Computed properties of Li2TlBiBr6 (R-3)

Li2TlBiBr6 was modelled from Li2TlSbBr6 (R-3) by replacing Sb by Bi.

HSE06: hybrid DFT (our DFT code), gave the structure
r2SCAN: meta-GGA DFT (our DFT code), relaxed for itself
r2SCAN+rVV10+SOC: meta-GGA DFT (our DFT code), relaxed for itself
PET-OMat-S: machine-learned potential, relaxed for itself

Computing times, on virtual CPUs of a shared AMD EPYC server
Method | k-points | One run
HSE06 (our DFT code) | 5×5×5 | 70 s on 6 CPUs
r2SCAN (our DFT code) | 5×5×5 | 58 s on 1 CPU
r2SCAN+rVV10+SOC (our DFT code) | 5×5×5 | 55 s on 8 CPUs
DD-r2SCANH (our DFT code) | 3×3×3 | 48 s on 2 CPUs
PET-OMat-S | n/a | under 1 s on 1 CPU
One run is the wall time to compute the 10-atom cell from scratch, at fixed geometry with those k-points, plus any analysis of its bands, orbitals and charges, which differs between methods. One run of DD-r2SCANH (our DFT code) leaves out the run for its permittivity.

The formation energy's elemental references include the Br2 molecule.

data_Li2TlBiBr6
_symmetry_space_group_name_H-M 'R-3'
_symmetry_Int_Tables_number 148
_cell_length_a 7.022
_cell_length_b 7.022
_cell_length_c 24.135
_cell_angle_alpha 90
_cell_angle_beta 90
_cell_angle_gamma 120
loop_
_atom_site_label
_atom_site_fract_x
_atom_site_fract_y
_atom_site_fract_z
Li1 0 0 0.1704
Br1 0.3333 0.0089 0.1022
Bi1 0 0 0.5
Tl1 0 0 0

Li has 6 Br at 2.74 to 2.84 Å; Tl has 6 Br at 3.38 Å; Bi has 6 Br at 2.86 Å.

Band gap (eV): HSE06 gives 3.68, r2SCAN gives 3.27
Formation energy (eV/atom): HSE06 gives −1.233, r2SCAN gives −1.335, r2SCAN+rVV10+SOC gives −1.328, PET-OMat-S gives −1.237
Volume per atom (Å³): HSE06 gives 34.35, r2SCAN gives 33.77, r2SCAN+rVV10+SOC gives 32.39, PET-OMat-S gives 34.80
Bulk modulus (GPa): PET-OMat-S gives 13
Harmonic-mean hole mass (m_e): r2SCAN gives 0.74
Shear modulus (GPa): PET-OMat-S gives 6

In HSE06 the gap is direct. The hybrid DD-r2SCANH in our DFT code disagrees on the band gap, giving 4.74 eV. LDA in the program VASP disagrees on the harmonic-mean hole mass, giving 0.54 m_e.

At 0 K, HSE06 finds no imaginary vibration at the zone centre.